KAg2Cl3 (Immm)

KAg2Cl3 was derived from KNa2Cl3 (Immm; itself made from NaCl by substitution) by replacing Na by Ag.

Method
The DFT code relaxed the cell in PBEsol, with the DFT code's soft PAW datasets, plane waves to 420 eV, Gaussian smearing of 0.02 eV. That geometry also served for the hybrid PBE0. A copy was also relaxed with the machine-learned potential SevenNet-l3i5 and r2SCAN.

Computing times, on virtual CPUs of a shared Intel Xeon (Granite Rapids) server
Method | k-points | One run
PBEsol | 6×6×6 | 33 s on 1 CPU
r2SCAN | 6×6×6 | 20 s on 1 CPU
PBE0 | 3×3×3 | 79 s on 1 CPU
SevenNet-l3i5 | n/a | under 1 s on 1 CPU
One run is the wall time to compute the 6-atom cell from scratch, at fixed geometry with those k-points, plus any analysis of its bands, orbitals and charges, which differs between methods.

A machine-learned potential finds that this structure, once disturbed, distorts and gains at least 27 meV per atom.

Structure
The crystal is orthorhombic (Immm). Its primitive cell in POSCAR format:
KAg2Cl3
1.0
-3.9933 0 0
0 0 -5.8848
1.9967 -5.8741 2.9424
Ag Cl K
2 3 1
Direct
0.1616 0.1616 0.3231
0.8384 0.8384 0.6769
0.193 0.693 0.386
0.807 0.307 0.614
0.5 0 0
0.5 0.5 0

K has 6 Cl at 2.94 to 3.02 Å; Ag has 6 Cl at 2.63 to 2.97 Å.

Properties
Property | PBEsol | PBE0 | SevenNet-l3i5 | r2SCAN
Band gap (eV) | 1.46 | 3.82 | n/a | 2.20
Formation energy (eV/atom) | −0.925 | n/a | −0.957 | −1.148
Volume per atom (Å³) | 23.01 | n/a | 25.12 | 24.08
Bulk modulus (GPa) | 35 | n/a | n/a | 34
Harmonic-mean electron mass (m_e) | 0.322 | n/a | n/a | 0.353
Mean electronic permittivity | 4.11 | n/a | n/a | 3.52
Shear modulus (GPa) | 7 | n/a | n/a | 8
Debye temperature from elasticity (K) | 147 | n/a | n/a | 166
Highest TO phonon at Γ (cm⁻¹) | 222 | n/a | 181 | 223

In PBEsol the gap is indirect; the valence edge is mainly Cl p and Ag d; the conduction edge is mainly Ag s and Cl s.

Stability
At 0 K, PBEsol finds it unstable, with imaginary vibration at the zone centre (down to 66i cm⁻¹).